Relaxed structures: MoSeTe

In a sheet of MoSeTe, every Mo atom was replaced by Sn or W. Each began in the structure of MoSeTe, and the atoms and the in-plane lattice relaxed within its symmetry.

A sheet of SnSeTe, unstable to distortion according to a learned potential, relaxed in PBE (GPAW):
3
Lattice="3.7327 0 0 -1.8663 3.2326 0 0 0 16.5462" pbc="T T F"
Te 1.866 1.078 6.149
Sn 0 2.155 8.56
Se 1.866 1.078 10.236

A sheet of SnSeTe, held on the lattice of MoSeTe, relaxed in PBE (GPAW):
3
Lattice="3.4321 0 0 -1.7161 2.9723 0 0 0 16.4979" pbc="T T F"
Te 1.716 0.991 5.521
Sn 0 1.982 8.714
Se 1.716 0.991 10.646
